Relaxed structures: GeBi4Se7

In GeBi4Se7, one Bi atom in 12 (site 2 of 2) was replaced by Zn, Sn or Pb. All runs used one cell of 36 atoms, in which the atoms and the lattice relaxed.

Zn substituting for Bi (site 2 of 2) in GeBi4Se7 (P-3m1), 1 in 12, relaxed in r2SCAN+rVV10 (VASP):
{"group": "P31m", "cell": {"a": 7.082, "c": 22.664}, "sites": [["Bi", "1a", 0, 0, 0.1567], ["Bi", "2b", "1/3", "2/3", 0.1576], ["Bi", "2b", "1/3", "2/3", 0.4197], ["Bi", "3c", 0, 0.6628, 0.5845], ["Bi", "3c", 0, 0.6661, 0.8441], ["Ge", "3c", 0, 0.3325, 0.0006], ["Se", "1a", 0, 0, 0.6546], ["Se", "1a", 0, 0, 0.9323], ["Se", "2b", "1/3", "2/3", 0.6562], ["Se", "2b", "1/3", "2/3", 0.9321], ["Se", "3c", 0, 0.3273, 0.5013], ["Se", "3c", 0, 0.3328, 0.2271], ["Se", "3c", 0, 0.3332, 0.7742], ["Se", "3c", 0, 0.6669, 0.0692], ["Se", "3c", 0, 0.6679, 0.3493], ["Zn", "1a", 0, 0, 0.3742]]}

Zn substituting for Bi (site 2 of 2) in GeBi4Se7 (P-3m1), 1 in 12, relaxed in rev-vdW-DF2 (VASP):
{"group": "P31m", "cell": {"a": 7.124, "c": 22.429}, "sites": [["Bi", "1a", 0, 0, 0.1589], ["Bi", "2b", "1/3", "2/3", 0.16], ["Bi", "2b", "1/3", "2/3", 0.4187], ["Bi", "3c", 0, 0.6622, 0.5853], ["Bi", "3c", 0, 0.6661, 0.8416], ["Ge", "3c", 0, 0.3325, 0.0006], ["Se", "1a", 0, 0, 0.6567], ["Se", "1a", 0, 0, 0.9309], ["Se", "2b", "1/3", "2/3", 0.6587], ["Se", "2b", "1/3", "2/3", 0.9308], ["Se", "3c", 0, 0.3257, 0.5008], ["Se", "3c", 0, 0.3326, 0.2311], ["Se", "3c", 0, 0.333, 0.7701], ["Se", "3c", 0, 0.6667, 0.0705], ["Se", "3c", 0, 0.6685, 0.347], ["Zn", "1a", 0, 0, 0.3764]]}

Sn substituting for Bi (site 2 of 2) in GeBi4Se7 (P-3m1), 1 in 12, spin-polarized, relaxed in r2SCAN+rVV10 (VASP):
{"group": "P31m", "cell": {"a": 7.115, "c": 22.777}, "sites": [["Bi", "1a", 0, 0, 0.1555], ["Bi", "2b", "1/3", "2/3", 0.1551], ["Bi", "2b", "1/3", "2/3", 0.4143], ["Bi", "3c", 0, 0.6653, 0.584], ["Bi", "3c", 0, 0.6661, 0.8454], ["Ge", "3c", 0, 0.3323, 0.0003], ["Se", "1a", 0, 0, 0.6532], ["Se", "1a", 0, 0, 0.9324], ["Se", "2b", "1/3", "2/3", 0.6535], ["Se", "2b", "1/3", "2/3", 0.9321], ["Se", "3c", 0, 0.3289, 0.4985], ["Se", "3c", 0, 0.3333, 0.7763], ["Se", "3c", 0, 0.3351, 0.2244], ["Se", "3c", 0, 0.6679, 0.0684], ["Se", "3c", 0, 0.6777, 0.3474], ["Sn", "1a", 0, 0, 0.4146]]}

Sn substituting for Bi (site 2 of 2) in GeBi4Se7 (P-3m1), 1 in 12, spin-polarized, relaxed in rev-vdW-DF2 (VASP):
{"group": "P31m", "cell": {"a": 7.155, "c": 22.479}, "sites": [["Bi", "1a", 0, 0, 0.1587], ["Bi", "2b", "1/3", "2/3", 0.1578], ["Bi", "2b", "1/3", "2/3", 0.4126], ["Bi", "3c", 0, 0.6654, 0.585], ["Bi", "3c", 0, 0.6664, 0.8427], ["Ge", "3c", 0, 0.3326, 0.0004], ["Se", "1a", 0, 0, 0.6566], ["Se", "1a", 0, 0, 0.9309], ["Se", "2b", "1/3", "2/3", 0.6566], ["Se", "2b", "1/3", "2/3", 0.9309], ["Se", "3c", 0, 0.3303, 0.499], ["Se", "3c", 0, 0.3332, 0.7717], ["Se", "3c", 0, 0.3357, 0.2291], ["Se", "3c", 0, 0.668, 0.07], ["Se", "3c", 0, 0.6743, 0.3436], ["Sn", "1a", 0, 0, 0.4135]]}

Pb substituting for Bi (site 2 of 2) in GeBi4Se7 (P-3m1), 1 in 12, relaxed in r2SCAN+rVV10 (VASP):
{"group": "P31m", "cell": {"a": 7.124, "c": 22.667}, "sites": [["Bi", "1a", 0, 0, 0.1559], ["Bi", "2b", "1/3", "2/3", 0.1559], ["Bi", "2b", "1/3", "2/3", 0.4123], ["Bi", "3c", 0, 0.667, 0.5852], ["Bi", "3c", 0, 0.6671, 0.8443], ["Ge", "3c", 0, 0.3341, 0.0001], ["Pb", "1a", 0, 0, 0.4145], ["Se", "1a", 0, 0, 0.6564], ["Se", "1a", 0, 0, 0.9316], ["Se", "2b", "1/3", "2/3", 0.6553], ["Se", "2b", "1/3", "2/3", 0.932], ["Se", "3c", 0, 0.3321, 0.2252], ["Se", "3c", 0, 0.3332, 0.775], ["Se", "3c", 0, 0.3366, 0.502], ["Se", "3c", 0, 0.6561, 0.3433], ["Se", "3c", 0, 0.6656, 0.0683]]}

Pb substituting for Bi (site 2 of 2) in GeBi4Se7 (P-3m1), 1 in 12, relaxed in rev-vdW-DF2 (VASP):
{"group": "P31m", "cell": {"a": 7.164, "c": 22.438}, "sites": [["Bi", "1a", 0, 0, 0.1582], ["Bi", "2b", "1/3", "2/3", 0.1581], ["Bi", "2b", "1/3", "2/3", 0.4116], ["Bi", "3c", 0, 0.6669, 0.5864], ["Bi", "3c", 0, 0.667, 0.842], ["Ge", "3c", 0, 0.3339, 0.0001], ["Pb", "1a", 0, 0, 0.4131], ["Se", "1a", 0, 0, 0.659], ["Se", "1a", 0, 0, 0.9303], ["Se", "2b", "1/3", "2/3", 0.6581], ["Se", "2b", "1/3", "2/3", 0.9307], ["Se", "3c", 0, 0.3322, 0.2291], ["Se", "3c", 0, 0.3331, 0.7709], ["Se", "3c", 0, 0.3367, 0.502], ["Se", "3c", 0, 0.6561, 0.3407], ["Se", "3c", 0, 0.6657, 0.0695]]}
